Crystal record: Mn2Hg2SeTe3 (Cm)

This crystal was modelled from Cd2Hg2STe3 (R3m; itself made from CdTe by substitution) by replacing Cd by Zn, then replacing S by Se, then replacing Zn by Mn.

VASP relaxed the cell in r2SCAN, with PBE PAW potentials (Mn_pv, Se, Te, Hg), a 500 eV cutoff, Gaussian smearing of 0.1 eV. A copy was also relaxed with PBEsol (VASP) and the machine-learned potential MACE-MPA-0.

Computing times, on virtual CPUs of a shared Intel Xeon server
Method | k-points | One run
r2SCAN (VASP) | 10×10×3 | not given
PBEsol (VASP) | 10×10×3 | not given
HSE06 (VASP) | 5×5×2 | not given
MACE-MPA-0 | n/a | under 1 s on 1 CPU
PBEsol+DMFT (w2dynamics) | 8×8×8 | 13 min on 16 CPUs
One run is the wall time to compute the 8-atom cell from scratch, at fixed geometry with those k-points, plus any analysis of its bands, orbitals and charges, which differs between methods. DMFT's k-points and times are for primitive cells, which can have fewer atoms, and one run covers its bands and all the iterations of its loop.

To within 0.02 Å, the relaxed crystal has the higher symmetry R3m. In a test of crystals so near a higher symmetry, about one in twenty had stopped over 1 meV per atom short of its minimum. The formation energy's elemental references include antiferromagnetic fcc Mn. The spins were started parallel, and another order may lie lower.

The crystal is monoclinic (Cm). Its primitive cell in JSON:
{"lattice_angstrom": [[2.2614, -3.9164, 0.0008], [-2.2614, -3.9164, 0.0008], [0.0, 2.6142, -14.5488]], "species": ["Se", "Mn", "Mn", "Te", "Te", "Te", "Hg", "Hg"], "fractional": [[0.0609, 0.0609, 0.1832], [0.0044, 0.0044, 0.0099], [0.4977, 0.4977, 0.4942], [0.8114, 0.8114, 0.4353], [0.5601, 0.5601, 0.6817], [0.3176, 0.3176, 0.9499], [0.7464, 0.7464, 0.2398], [0.2514, 0.2514, 0.7559]]}

Method | Formation energy (eV/atom) | Spin moment per atom (μB) | Volume per atom (Å³) | Bulk modulus (GPa)
r2SCAN | −0.406 | 1.25 | 32.21 | n/a
PBEsol | −0.044 | 1.23 | 30.84 | n/a
MACE-MPA-0 | −0.198 | n/a | 33.52 | 41

It has no band gap in r2SCAN, and the states at the Fermi level are mainly Te p and Mn d. Dynamical mean-field theory (PBEsol+DMFT in w2dynamics; U = 6 eV and J = 0.76 eV on Mn d; a static U of 3 eV on Se p and 2 eV on Te p) describes the paramagnet at 600 K. Such results depend on U and J, and a gap is typically 0.6 eV off. The paramagnet is an insulator, whose gap is set by a wide band with few states. It has a gap of about 0.2 eV and unscreened d moments of up to 4.4 μB.

At 0 K, MACE-MPA-0 finds no imaginary vibration in a supercell of 32 atoms.